Computed properties of Y2SnS4 (C2/m)

Y2SnS4 was modelled from Y2SnTe4 (C2/m) by replacing Te by S.

How was it computed?
The geometry is from HSE06 (420 eV cutoff) under symmetry constraints. Values from r2SCAN, the machine-learned potential MACE-MPA-0 and PBEsol follow a separate relaxation.

Computing times, on virtual CPUs of a shared AMD EPYC server
Method | k-points | One run
HSE06 | 4×3×4 | 61 s on 1 CPU
PBEsol | 7×5×7 | 41 s on 1 CPU
r2SCAN | 7×5×7 | 67 s on 1 CPU
MACE-MPA-0 | n/a | under 1 s on 1 CPU
One run is the wall time to compute the 7-atom cell from scratch, at fixed geometry with those k-points, plus any analysis of its bands, orbitals and charges, which differs between methods. Semilocal runs correct the energies, forces and stresses of HSE06 for a coarse k-mesh, and a single run's time leaves them out.

The formation energy's elemental references include the S8 molecule. The HSE06 k-mesh is coarse, which can put its gap about 0.05 eV off.

Where are the atoms?
The crystal is monoclinic (C2/m). Its primitive cell in POSCAR format:
Y2SnS4
1.0
0 3.9908 0
-2.9739 0 6.2168
7.4891 -1.9954 0.0063
Y Sn S
2 1 4
Direct
0.2722 0.2803 0.5443
0.7278 0.7197 0.4557
0 0 0
0.1349 0.4503 0.2699
0.8651 0.5497 0.7301
0.3538 0.9957 0.7076
0.6462 0.0043 0.2924

Y has 6 S at 2.67 to 2.84 Å; Sn has 6 S at 2.88 to 2.95 Å.

What does the calculation predict?
Property | HSE06 | r2SCAN | MACE-MPA-0 | PBEsol
Band gap (eV) | 1.56 | 1.19 | n/a | 0.78
Formation energy (eV/atom) | −1.744 | −1.811 | −1.574 | −1.617
Volume per atom (Å³) | 26.55 | 26.55 | 26.98 | 25.68
Mean static permittivity | n/a | n/a | n/a | 33.5
Bulk modulus (GPa) | n/a | n/a | 50 | 51
Harmonic-mean hole mass (m_e) | n/a | 0.59 | n/a | 0.65
Long-wavelength refractive index | n/a | n/a | n/a | 2.87
Shear modulus (GPa) | n/a | n/a | 22 | 25
Debye temperature from elasticity (K) | n/a | n/a | 271 | 283

In HSE06 the gap is indirect.

What is known of its stability?
At 0 K, HSE06 finds no imaginary vibration at the zone centre.